Relaxed structures: K2GeSeTe

In K2GeSeTe, every K atom was replaced by Rb or Cs. Each began in the structure of K2GeSeTe, and the atoms and the lattice relaxed within its symmetry.

K2GeSeTe (P21/m), relaxed in PBEsol:
{"group": "P2_1/m", "cell": {"a": 8.879, "b": 4.249, "c": 9.493, "beta": 101.49}, "sites": [["Ge", "2e", 0.4935, 0.25, 0.6128], ["K", "2e", 0.1373, 0.75, 0.387], ["K", "2e", 0.2996, 0.75, 0.901], ["Se", "2e", 0.2321, 0.25, 0.646], ["Te", "2e", 0.3562, 0.25, 0.2048]]}

Cs2GeSeTe (P21/m), relaxed in PBEsol:
{"group": "P2_1/m", "cell": {"a": 9.48, "b": 4.397, "c": 10.23, "beta": 100.27}, "sites": [["Cs", "2e", 0.136, 0.75, 0.3815], ["Cs", "2e", 0.2923, 0.75, 0.9092], ["Ge", "2e", 0.489, 0.25, 0.6131], ["Se", "2e", 0.2439, 0.25, 0.6442], ["Te", "2e", 0.3795, 0.25, 0.2214]]}

Rb2GeSeTe (P21/m), held on the lattice of K2GeSeTe, relaxed in PBEsol:
{"group": "P2_1/m", "cell": {"a": 8.879, "b": 4.249, "c": 9.492, "beta": 101.49}, "sites": [["Ge", "2e", 0.4971, 0.25, 0.6084], ["Rb", "2e", 0.1261, 0.75, 0.3717], ["Rb", "2e", 0.2894, 0.75, 0.9034], ["Se", "2e", 0.2373, 0.25, 0.6378], ["Te", "2e", 0.3602, 0.25, 0.2066]]}

Rb2GeSeTe (P21/m), held on the lattice of K2GeSeTe, relaxed in r2SCAN:
{"group": "P2_1/m", "cell": {"a": 8.871, "b": 4.326, "c": 9.711, "beta": 102.01}, "sites": [["Ge", "2e", 0.4969, 0.25, 0.615], ["Rb", "2e", 0.1293, 0.75, 0.3767], ["Rb", "2e", 0.2847, 0.75, 0.9049], ["Se", "2e", 0.238, 0.25, 0.6423], ["Te", "2e", 0.3583, 0.25, 0.2045]]}
